Relaxed structures: AlBN2

Hydrostatic pressure was applied to AlBN2. The atoms and the lattice relaxed at each pressure.

AlBN2 (Amm2), unstable to distortion according to a learned potential, relaxed in PBE+D3(BJ) (VASP):
{"group": "Amm2", "cell": {"a": 6.195, "b": 2.773, "c": 14.985}, "sites": [["Al", "2a", 0, 0, 0.9896], ["Al", "2b", 0.5, 0, 0.236], ["Al", "2b", 0.5, 0, 0.5574], ["B", "2a", 0, 0, 0.3156], ["B", "2a", 0, 0, 0.6637], ["B", "2b", 0.5, 0, 0.8951], ["N", "2a", 0, 0, 0.2149], ["N", "2a", 0, 0, 0.5658], ["N", "2a", 0, 0, 0.8637], ["N", "2b", 0.5, 0, 0.1221], ["N", "2b", 0.5, 0, 0.44], ["N", "2b", 0.5, 0, 0.8028]]}

AlBN2 (Amm2), at 2 GPa, relaxed in PBE+D3(BJ) (VASP):
{"group": "Amm2", "cell": {"a": 5.94, "b": 2.765, "c": 14.964}, "sites": [["Al", "2a", 0, 0, 0.0099], ["Al", "2b", 0.5, 0, 0.4433], ["Al", "2b", 0.5, 0, 0.7649], ["B", "2a", 0, 0, 0.3356], ["B", "2a", 0, 0, 0.6833], ["B", "2b", 0.5, 0, 0.1059], ["N", "2a", 0, 0, 0.1355], ["N", "2a", 0, 0, 0.4335], ["N", "2a", 0, 0, 0.7843], ["N", "2b", 0.5, 0, 0.198], ["N", "2b", 0.5, 0, 0.5607], ["N", "2b", 0.5, 0, 0.8786]]}

AlBN2 (Amm2), at 4 GPa, relaxed in PBE+D3(BJ) (VASP):
{"group": "Amm2", "cell": {"a": 5.762, "b": 2.758, "c": 14.945}, "sites": [["Al", "2a", 0, 0, 0.0097], ["Al", "2b", 0.5, 0, 0.4436], ["Al", "2b", 0.5, 0, 0.7654], ["B", "2a", 0, 0, 0.3352], ["B", "2a", 0, 0, 0.6827], ["B", "2b", 0.5, 0, 0.1064], ["N", "2a", 0, 0, 0.1351], ["N", "2a", 0, 0, 0.4331], ["N", "2a", 0, 0, 0.7838], ["N", "2b", 0.5, 0, 0.1984], ["N", "2b", 0.5, 0, 0.561], ["N", "2b", 0.5, 0, 0.879]]}

AlBN2 (Amm2), at 6 GPa, relaxed in PBE+D3(BJ) (VASP):
{"group": "Amm2", "cell": {"a": 5.623, "b": 2.752, "c": 14.927}, "sites": [["Al", "2a", 0, 0, 0.0096], ["Al", "2b", 0.5, 0, 0.4438], ["Al", "2b", 0.5, 0, 0.7659], ["B", "2a", 0, 0, 0.3349], ["B", "2a", 0, 0, 0.6822], ["B", "2b", 0.5, 0, 0.1068], ["N", "2a", 0, 0, 0.1347], ["N", "2a", 0, 0, 0.4328], ["N", "2a", 0, 0, 0.7834], ["N", "2b", 0.5, 0, 0.1988], ["N", "2b", 0.5, 0, 0.5613], ["N", "2b", 0.5, 0, 0.8793]]}
